Relaxed structures: Hf2RuRh

Films of Hf2RuRh with (110) faces were cut to different thicknesses. Each has the bulk's composition, and bare surfaces. The in-plane lattice was held at the bulk's, and all atoms relaxed.

Hf2RuRh (P4/mmm), relaxed in r2SCAN (VASP):
{"group": "P4/mmm", "cell": {"a": 3.245, "c": 6.428}, "sites": [["Hf", "2g", 0, 0, 0.2491], ["Rh", "1d", 0.5, 0.5, 0.5], ["Ru", "1c", 0.5, 0.5, 0]]}

Hf2RuRh (P4/mmm), relaxed in vdW-DF3-opt2 (Quantum ESPRESSO):
{"group": "P4/mmm", "cell": {"a": 3.235, "c": 6.425}, "sites": [["Hf", "2g", 0, 0, 0.2488], ["Rh", "1d", 0.5, 0.5, 0.5], ["Ru", "1c", 0.5, 0.5, 0]]}

Hf2RuRh (P4/mmm), relaxed in BLYP (SIESTA):
{"group": "P4/mmm", "cell": {"a": 3.3, "c": 6.596}, "sites": [["Hf", "2g", 0, 0, 0.2482], ["Rh", "1d", 0.5, 0.5, 0.5], ["Ru", "1c", 0.5, 0.5, 0]]}

The (110) surface of Hf2RuRh (P4/mmm), 4.5 Å film, relaxed in r2SCAN (VASP):
8
Lattice="6.4286 0 0 0 4.5896 0 0 0 15.2692" pbc="T T F"
Hf 1.568 2.295 6.508
Hf 4.86 2.295 6.508
Ru 0 0 6.664
Rh 3.214 0 6.679
Ru 0 2.295 8.605
Rh 3.214 2.295 8.59
Hf 1.568 0 8.761
Hf 4.86 0 8.761

The (110) surface of Hf2RuRh (P4/mmm), 4.5 Å film, relaxed in PBEsol (GPAW):
8
Lattice="6.4193 0 0 0 4.5685 0 0 0 15.2692" pbc="T T F"
Hf 1.567 2.284 6.505
Hf 4.852 2.284 6.505
Ru 0 0 6.672
Rh 3.21 0 6.682
Ru 0 2.284 8.597
Rh 3.21 2.284 8.587
Hf 1.567 0 8.764
Hf 4.852 0 8.764

The (110) surface of Hf2RuRh (P4/mmm), 4.5 Å film, relaxed in vdW-DF3-opt2 (Quantum ESPRESSO):
8
Lattice="6.4256 0 0 0 4.5748 0 0 0 15.2692" pbc="T T F"
Hf 1.568 2.287 6.505
Hf 4.858 2.287 6.505
Ru 0 0 6.668
Rh 3.213 0 6.679
Ru 0 2.287 8.601
Rh 3.213 2.287 8.591
Hf 1.568 0 8.764
Hf 4.858 0 8.764

The (110) surface of Hf2RuRh (P4/mmm), 4.5 Å film, relaxed in BLYP (SIESTA):
8
Lattice="6.5965 0 0 0 4.6669 0 0 0 15.2692" pbc="T T F"
Hf 1.602 2.333 6.508
Hf 4.995 2.333 6.508
Ru 0 0 6.64
Rh 3.298 0 6.649
Ru 0 2.333 8.629
Rh 3.298 2.333 8.62
Hf 1.602 0 8.761
Hf 4.995 0 8.761

The (110) surface of Hf2RuRh (P4/mmm), 6.8 Å film, relaxed in r2SCAN (VASP):
12
Lattice="6.4286 0 0 0 4.5896 0 0 0 17.5384" pbc="T T F"
Hf 1.571 2.295 6.456
Hf 4.857 2.295 6.456
Ru 0 0 6.642
Rh 3.214 0 6.64
Hf 1.587 0 8.769
Hf 4.841 0 8.769
Ru 0 2.295 8.769
Rh 3.214 2.295 8.769
Ru 0 0 10.897
Rh 3.214 0 10.899
Hf 1.571 2.295 11.083
Hf 4.857 2.295 11.083

The (110) surface of Hf2RuRh (P4/mmm), 6.8 Å film, relaxed in PBEsol (GPAW):
12
Lattice="6.4193 0 0 0 4.5685 0 0 0 17.5384" pbc="T T F"
Hf 1.568 2.284 6.465
Hf 4.851 2.284 6.465
Ru 0 0 6.646
Rh 3.21 0 6.637
Hf 1.584 0 8.769
Hf 4.835 0 8.769
Ru 0 2.284 8.769
Rh 3.21 2.284 8.769
Ru 0 0 10.892
Rh 3.21 0 10.901
Hf 1.568 2.284 11.074
Hf 4.851 2.284 11.074

The (110) surface of Hf2RuRh (P4/mmm), 6.8 Å film, relaxed in vdW-DF3-opt2 (Quantum ESPRESSO):
12
Lattice="6.4256 0 0 0 4.5748 0 0 0 17.5384" pbc="T T F"
Hf 1.569 2.287 6.458
Hf 4.856 2.287 6.458
Ru 0 0 6.642
Rh 3.213 0 6.633
Hf 1.587 0 8.769
Hf 4.838 0 8.769
Ru 0 2.287 8.769
Rh 3.213 2.287 8.769
Ru 0 0 10.896
Rh 3.213 0 10.905
Hf 1.569 2.287 11.081
Hf 4.856 2.287 11.081

The (110) surface of Hf2RuRh (P4/mmm), 6.8 Å film, relaxed in BLYP (SIESTA):
12
Lattice="6.5965 0 0 0 4.6669 0 0 0 17.5384" pbc="T T F"
Hf 1.603 2.333 6.432
Hf 4.994 2.333 6.432
Ru 0 0 6.6
Rh 3.298 0 6.584
Hf 1.626 0 8.769
Hf 4.971 0 8.769
Ru 0 2.333 8.769
Rh 3.298 2.333 8.769
Ru 0 0 10.939
Rh 3.298 0 10.954
Hf 1.603 2.333 11.106
Hf 4.994 2.333 11.106

The (110) surface of Hf2RuRh (P4/mmm), 9.1 Å film, relaxed in r2SCAN (VASP):
16
Lattice="6.4286 0 0 0 4.5896 0 0 0 19.8076" pbc="T T F"
Hf 1.57 2.295 6.417
Hf 4.859 2.295 6.417
Ru 0 0 6.658
Rh 3.214 0 6.656
Hf 1.589 0 8.731
Hf 4.839 0 8.731
Ru 0 2.295 8.742
Rh 3.214 2.295 8.731
Ru 0 0 11.065
Rh 3.214 0 11.076
Hf 1.589 2.295 11.076
Hf 4.839 2.295 11.076
Ru 0 2.295 13.15
Rh 3.214 2.295 13.152
Hf 1.57 0 13.391
Hf 4.859 0 13.391

The (110) surface of Hf2RuRh (P4/mmm), 9.1 Å film, relaxed in PBEsol (GPAW):
16
Lattice="6.4193 0 0 0 4.5685 0 0 0 19.8076" pbc="T T F"
Hf 1.568 2.284 6.433
Hf 4.852 2.284 6.433
Ru 0 0 6.668
Rh 3.21 0 6.659
Hf 1.586 0 8.741
Hf 4.833 0 8.741
Ru 0 2.284 8.744
Rh 3.21 2.284 8.729
Ru 0 0 11.064
Rh 3.21 0 11.079
Hf 1.586 2.284 11.066
Hf 4.833 2.284 11.066
Ru 0 2.284 13.139
Rh 3.21 2.284 13.149
Hf 1.568 0 13.375
Hf 4.852 0 13.375

The (110) surface of Hf2RuRh (P4/mmm), 9.1 Å film, relaxed in vdW-DF3-opt2 (Quantum ESPRESSO):
16
Lattice="6.4256 0 0 0 4.5748 0 0 0 19.8076" pbc="T T F"
Hf 1.569 2.287 6.424
Hf 4.857 2.287 6.424
Ru 0 0 6.661
Rh 3.213 0 6.653
Hf 1.589 0 8.736
Hf 4.837 0 8.736
Ru 0 2.287 8.743
Rh 3.213 2.287 8.731
Ru 0 0 11.065
Rh 3.213 0 11.077
Hf 1.589 2.287 11.072
Hf 4.837 2.287 11.072
Ru 0 2.287 13.146
Rh 3.213 2.287 13.154
Hf 1.569 0 13.383
Hf 4.857 0 13.383

The (110) surface of Hf2RuRh (P4/mmm), 9.1 Å film, relaxed in BLYP (SIESTA):
16
Lattice="6.5965 0 0 0 4.6669 0 0 0 19.8076" pbc="T T F"
Hf 1.598 2.333 6.383
Hf 4.998 2.333 6.383
Ru 0 0 6.59
Rh 3.298 0 6.578
Hf 1.628 0 8.702
Hf 4.968 0 8.702
Ru 0 2.333 8.716
Rh 3.298 2.333 8.712
Ru 0 0 11.091
Rh 3.298 0 11.096
Hf 1.628 2.333 11.105
Hf 4.968 2.333 11.105
Ru 0 2.333 13.217
Rh 3.298 2.333 13.229
Hf 1.598 0 13.424
Hf 4.998 0 13.424
